MgIr2Al2 (Pmmn)

This crystal was derived from MgIr2Sn2 (P-3m1) by relaxing it anew from a structure of space group Pmmn, then replacing Sn by Al.

We optimised the atoms and lattice with plane-wave r2SCAN in our DFT code, keeping the symmetry. For comparison we relaxed it with PBEsol (our DFT code), r2SCAN+rVV10+SOC (our DFT code) and the machine-learned potential PET-MAD-S 1.6.

Computing times, on virtual CPUs of a shared AMD EPYC server
Method | k-points | One run
r2SCAN (our DFT code) | 8×8×4 | 75 s on 1 CPU
r2SCAN (VASP) | 8×8×4 | not given
PBEsol (our DFT code) | 8×8×4 | 50 s on 1 CPU
MS1 (VASP) | 8×8×4 | not given
r2SCAN+rVV10+SOC (our DFT code) | 8×8×4 | 1.7 min on 2 CPUs
HSE06 (our DFT code) | 8×8×4 | 74 s on 6 CPUs
PET-MAD-S 1.6 | n/a | under 1 s on 1 CPU
One run is the wall time to compute the 10-atom cell from scratch, at fixed geometry with those k-points, plus any analysis of its bands, orbitals and charges, which differs between methods.

The density of states is a broadened average over interpolated bands, and can be 20% or more from the value at the Fermi level itself.

The crystal is orthorhombic, Pmmn (No. 59, origin choice 1), with a = 4.158 Å, b = 4.261 Å, c = 9.046 Å. Its sites are Mg 2a (0, 0, 0.181); Al 2a (0, 0, 0.502), 2a (0, 0, 0.838); Ir 2b (0, 1/2, 0.003), 2b (0, 1/2, 0.346).

Formation energy (eV/atom): r2SCAN gives −0.685, PBEsol gives −0.567, r2SCAN+rVV10+SOC gives −0.615, PET-MAD-S 1.6 gives −0.645
Volume per atom (Å³): r2SCAN gives 16.03, PBEsol gives 15.95, r2SCAN+rVV10+SOC gives 15.90, PET-MAD-S 1.6 gives 16.24
Bulk modulus (GPa): PBEsol gives 148, PET-MAD-S 1.6 gives 135
Density of states at E_F (states/eV per atom): r2SCAN gives 0.27, PBEsol gives 0.29, r2SCAN+rVV10+SOC gives 0.30
Shear modulus (GPa): PBEsol gives 56, PET-MAD-S 1.6 gives 54
Debye temperature from elasticity (K): PBEsol gives 321, PET-MAD-S 1.6 gives 313
Highest phonon at Γ (cm⁻¹): PBEsol gives 373, PET-MAD-S 1.6 gives 360

It has no band gap in r2SCAN. It has none in HSE06 either.

At 0 K, PBEsol finds no imaginary vibration at the zone centre.